Computed properties of Pb4SiGe7 (P3m1)

Pb4SiGe7 was built from SnGe2 (P-6m2; itself made from Ge by substitution) by replacing Sn by Pb, then replacing 12.5% of the Ge by Si in an ordered pattern.

How was it computed?
PBE: plane-wave DFT (VASP), gave the structure
PET-OMat-S: machine-learned potential, relaxed for itself

Computing times, on virtual CPUs of a shared server
Method | k-points | One run
PBE (VASP) | 9×9×2 | 3.6 min on 4 CPUs
PET-OMat-S | n/a | under 1 s on 1 CPU
One run is the wall time to compute the 12-atom cell from scratch, at fixed geometry with those k-points, plus any analysis of its bands, orbitals and charges, which differs between methods.

The density of states is a broadened average over interpolated bands, and can be 20% or more from the value at the Fermi level itself.

What does the calculation predict?
Formation energy (eV/atom): PBE gives 0.258, PET-OMat-S gives 0.238
Volume per atom (Å³): PBE gives 29.59, PET-OMat-S gives 29.79
Bulk modulus (GPa): PET-OMat-S gives 43
Density of states within 0.4 eV of E_F (states/eV per atom): PBE gives 0.23

It has no band gap in PBE, and the states at the Fermi level are mainly Ge p and Pb p.

What is known of its stability?
At 0 K, PET-OMat-S finds no imaginary vibration in a supercell of 48 atoms. In PBE it is unstable against its elements.

Where are the atoms?
The crystal is trigonal (P3m1). Its primitive cell in POSCAR format:
Pb4SiGe7
1.0
-2.172 3.762 0
-2.172 -3.762 0
0 0 21.7253
Si Ge Pb
1 7 4
Direct
0.6667 0.3333 0.1169
0.6667 0.3333 0.2296
0.3333 0.6667 0.2642
0.6667 0.3333 0.442
0.6667 0.3333 0.5563
0.6667 0.3333 0.7685
0.3333 0.6667 0.734
0.6667 0.3333 0.8843
0.3333 0.6667 0.933
0.3333 0.6667 0.0728
0.3333 0.6667 0.3926
0.3333 0.6667 0.6057